Crystal record: Hf3TiRh4Si4 (P-1)

Hf3TiRh4Si4 was derived from TiRhSi (Pnma) by replacing 75% of the Ti by Hf in an ordered pattern, then rearranging the Ti and Hf atoms into a pattern of space group P-1.

How was it computed?
Our DFT code relaxed the cell in r2SCAN, with our DFT code's soft PAW datasets, plane waves to 500 eV, Gaussian smearing of 0.1 eV. That geometry also served for the hybrid HSE06 (our DFT code).

Computing times, on virtual CPUs of a shared AMD EPYC server
Method | k-points | One run
r2SCAN (our DFT code) | 5×5×5 | 2.4 min on 4 CPUs
r2SCAN (VASP) | 5×5×5 | not given
HSE06 (our DFT code) | 5×5×5 | 2.9 min on 16 CPUs
HSE12 (our DFT code) | 5×5×5 | 3 min on 16 CPUs
One run is the wall time to compute the 24-atom cell from scratch, at fixed geometry with those k-points, plus any analysis of its bands, orbitals and charges, which differs between methods.

HSE06 tends to make a metal's bands too wide and its moments too large, so a GGA is often nearer to measurement. The density of states is a broadened average over interpolated bands, and can be 20% or more from the value at the Fermi level itself. The k-mesh alone can make changes of about 3% in the density of states, so its trend here is hardly resolved.

What does the calculation predict?
Method | Formation energy (eV/atom) | Volume per atom (Å³) | Density of states within 0.4 eV of E_F (states/eV per atom)
r2SCAN | −1.094 | 15.32 | 0.60
HSE06 | n/a | n/a | 0.49

It has no band gap in r2SCAN, and the states at the Fermi level are mainly Hf d and Rh d. It has none in HSE06 or HSE12 either.

What is known of its stability?
At 0 K, the machine-learned potential PET-OMAD-S finds no imaginary vibration at the zone centre.

Where are the atoms?
data_Hf3TiRh4Si4
_symmetry_space_group_name_H-M 'P-1'
_symmetry_Int_Tables_number 2
_cell_length_a 7.509
_cell_length_b 7.515
_cell_length_c 8.324
_cell_angle_alpha 104.11
_cell_angle_beta 103.74
_cell_angle_gamma 117.8
loop_
_atom_site_label
_atom_site_fract_x
_atom_site_fract_y
_atom_site_fract_z
Si1 0.8081 0.0418 0.1101
Si2 0.3248 0.5556 0.121
Si3 0.2978 0.5753 0.6169
Si4 0.794 0.0736 0.624
Ti1 0.5402 0.0195 0.8186
Hf1 0.0474 0.5273 0.8171
Hf2 0.2254 0.202 0.6834
Hf3 0.2677 0.2873 0.311
Rh1 0.0834 0.7361 0.5659
Rh2 0.5807 0.2297 0.5638
Rh3 0.4849 0.3374 0.0695
Rh4 0.0187 0.17 0.9367